Relaxed structures: Mg3In2Sn3

In Mg3In2Sn3, every Sn atom was replaced by Si, Ga, Ge or Pb. Each began in the structure of Mg3In2Sn3, and the atoms and the lattice relaxed within its symmetry.

Mg3In2Sn3 (Immm), relaxed in PBEsol (VASP):
{"group": "Immm", "cell": {"a": 4.361, "b": 4.464, "c": 19.511}, "sites": [["In", "4i", 0, 0, 0.2512], ["Mg", "2a", 0, 0, 0], ["Mg", "4j", 0, 0.5, 0.1251], ["Sn", "2c", 0, 0, 0.5], ["Sn", "4j", 0, 0.5, 0.3793]]}

Mg3In2Sn3 (Immm), relaxed in SG4 (VASP):
{"group": "Immm", "cell": {"a": 4.348, "b": 4.507, "c": 19.26}, "sites": [["In", "4i", 0, 0, 0.2512], ["Mg", "2a", 0, 0, 0], ["Mg", "4j", 0, 0.5, 0.1248], ["Sn", "2c", 0, 0, 0.5], ["Sn", "4j", 0, 0.5, 0.379]]}

Mg3In2Si3 (Immm), unstable to distortion according to a learned potential, relaxed in PBEsol (VASP):
{"group": "Immm", "cell": {"a": 3.598, "b": 4.479, "c": 19.302}, "sites": [["In", "4i", 0, 0, 0.2776], ["Mg", "2a", 0, 0, 0], ["Mg", "4j", 0, 0.5, 0.3779], ["Si", "2c", 0, 0, 0.5], ["Si", "4j", 0, 0.5, 0.0937]]}

Mg3In2Si3 (Immm), unstable to distortion according to a learned potential, relaxed in SG4 (VASP):
{"group": "Immm", "cell": {"a": 3.584, "b": 4.483, "c": 19.185}, "sites": [["In", "4i", 0, 0, 0.2774], ["Mg", "2a", 0, 0, 0], ["Mg", "4j", 0, 0.5, 0.3777], ["Si", "2c", 0, 0, 0.5], ["Si", "4j", 0, 0.5, 0.0941]]}

Mg3In2Ga3 (Immm), relaxed in PBEsol (VASP):
{"group": "Immm", "cell": {"a": 4.211, "b": 4.315, "c": 17.888}, "sites": [["Ga", "2c", 0, 0, 0.5], ["Ga", "4j", 0, 0.5, 0.3886], ["In", "4i", 0, 0, 0.2487], ["Mg", "2a", 0, 0, 0], ["Mg", "4j", 0, 0.5, 0.121]]}

Mg3In2Ga3 (Immm), relaxed in SG4 (VASP):
{"group": "Immm", "cell": {"a": 4.209, "b": 4.317, "c": 17.803}, "sites": [["Ga", "2c", 0, 0, 0.5], ["Ga", "4j", 0, 0.5, 0.3877], ["In", "4i", 0, 0, 0.2487], ["Mg", "2a", 0, 0, 0], ["Mg", "4j", 0, 0.5, 0.1208]]}

Mg3In2Ge3 (Immm), relaxed in PBEsol (VASP):
{"group": "Immm", "cell": {"a": 3.91, "b": 4.273, "c": 19.82}, "sites": [["Ge", "2c", 0, 0, 0.5], ["Ge", "4j", 0, 0.5, 0.3916], ["In", "4i", 0, 0, 0.2291], ["Mg", "2a", 0, 0, 0], ["Mg", "4j", 0, 0.5, 0.1168]]}

Mg3In2Pb3 (Immm), relaxed in PBEsol (VASP):
{"group": "Immm", "cell": {"a": 4.358, "b": 4.732, "c": 19.678}, "sites": [["In", "4i", 0, 0, 0.2522], ["Mg", "2a", 0, 0, 0], ["Mg", "4j", 0, 0.5, 0.1275], ["Pb", "2c", 0, 0, 0.5], ["Pb", "4j", 0, 0.5, 0.376]]}

Mg3In2Pb3 (Immm), relaxed in SG4 (VASP):
{"group": "Immm", "cell": {"a": 4.36, "b": 4.734, "c": 19.595}, "sites": [["In", "4i", 0, 0, 0.2521], ["Mg", "2a", 0, 0, 0], ["Mg", "4j", 0, 0.5, 0.1275], ["Pb", "2c", 0, 0, 0.5], ["Pb", "4j", 0, 0.5, 0.3758]]}

Mg3In2Ge3 (Immm), held on the lattice of Mg3In2Sn3, relaxed in r2SCAN (VASP) (doubtful: a control may not isolate what it is meant to, or may not be quite as described):
{"group": "Immm", "cell": {"a": 4.382, "b": 4.423, "c": 19.837}, "sites": [["Ge", "2c", 0, 0, 0.5], ["Ge", "4j", 0, 0.5, 0.3951], ["In", "4i", 0, 0, 0.2715], ["Mg", "2a", 0, 0, 0], ["Mg", "4j", 0, 0.5, 0.1136]]}

Mg3In2Ge3 (Immm), held on the lattice of Mg3In2Sn3, relaxed in PBEsol (VASP):
{"group": "Immm", "cell": {"a": 4.359, "b": 4.463, "c": 19.515}, "sites": [["Ge", "2c", 0, 0, 0.5], ["Ge", "4j", 0, 0.5, 0.3898], ["In", "4i", 0, 0, 0.2536], ["Mg", "2a", 0, 0, 0], ["Mg", "4j", 0, 0.5, 0.1194]]}

Mg3In2Ge3 (Immm), held on the lattice of Mg3In2Sn3, relaxed in SG4 (VASP):
{"group": "Immm", "cell": {"a": 4.349, "b": 4.506, "c": 19.261}, "sites": [["Ge", "2c", 0, 0, 0.5], ["Ge", "4j", 0, 0.5, 0.3882], ["In", "4i", 0, 0, 0.2505], ["Mg", "2a", 0, 0, 0], ["Mg", "4j", 0, 0.5, 0.1191]]}
